Relaxed structures: In3AlN2As2

In In3AlN2As2, every Al atom was replaced by B or Ga. Each began in the structure of In3AlN2As2, and the atoms and the lattice relaxed within its symmetry.

In3AlN2As2 (Pmm2), relaxed in OFR2 (VASP):
{"group": "Pmm2", "cell": {"a": 3.681, "b": 7.797, "c": 5.462}, "sites": [["Al", "1c", 0.5, 0, 0.436], ["As", "2h", 0.5, 0.2311, 0.7297], ["In", "1d", 0.5, 0.5, 0.4644], ["In", "2g", 0, 0.2473, 0.0573], ["N", "1a", 0, 0, 0.2833], ["N", "1b", 0, 0.5, 0.2423]]}

In3BN2As2 (Pmm2), unstable to distortion according to a learned potential, relaxed in PBEsol (Quantum ESPRESSO):
{"group": "Pmm2", "cell": {"a": 2.882, "b": 7.9, "c": 6.174}, "sites": [["As", "2h", 0.5, 0.2062, 0.6774], ["B", "1c", 0.5, 0, 0.4336], ["In", "1d", 0.5, 0.5, 0.4728], ["In", "2g", 0, 0.2423, 0.0965], ["N", "1a", 0, 0, 0.3272], ["N", "1b", 0, 0.5, 0.2187]]}

In3BN2As2 (Pmm2), unstable to distortion according to a learned potential, relaxed in OFR2 (VASP):
{"group": "Pmm2", "cell": {"a": 2.9, "b": 7.878, "c": 6.209}, "sites": [["As", "2h", 0.5, 0.2083, 0.6782], ["B", "1c", 0.5, 0, 0.4405], ["In", "1d", 0.5, 0.5, 0.4689], ["In", "2g", 0, 0.2397, 0.0952], ["N", "1a", 0, 0, 0.3276], ["N", "1b", 0, 0.5, 0.2163]]}

In3GaN2As2 (Pmm2), relaxed in r2SCAN (VASP):
{"group": "Pmm2", "cell": {"a": 3.779, "b": 7.785, "c": 5.458}, "sites": [["As", "2h", 0.5, 0.2379, 0.7339], ["Ga", "1c", 0.5, 0, 0.4553], ["In", "1d", 0.5, 0.5, 0.4523], ["In", "2g", 0, 0.2441, 0.0544], ["N", "1a", 0, 0, 0.2761], ["N", "1b", 0, 0.5, 0.2398]]}

In3GaN2As2 (Pmm2), relaxed in PBEsol (Quantum ESPRESSO):
{"group": "Pmm2", "cell": {"a": 3.701, "b": 7.766, "c": 5.514}, "sites": [["As", "2h", 0.5, 0.2365, 0.7319], ["Ga", "1c", 0.5, 0, 0.4499], ["In", "1d", 0.5, 0.5, 0.4547], ["In", "2g", 0, 0.245, 0.0591], ["N", "1a", 0, 0, 0.2736], ["N", "1b", 0, 0.5, 0.2399]]}

In3GaN2As2 (Pmm2), relaxed in OFR2 (VASP):
{"group": "Pmm2", "cell": {"a": 3.747, "b": 7.758, "c": 5.47}, "sites": [["As", "2h", 0.5, 0.2373, 0.7332], ["Ga", "1c", 0.5, 0, 0.454], ["In", "1d", 0.5, 0.5, 0.4535], ["In", "2g", 0, 0.2441, 0.0553], ["N", "1a", 0, 0, 0.2761], ["N", "1b", 0, 0.5, 0.2394]]}
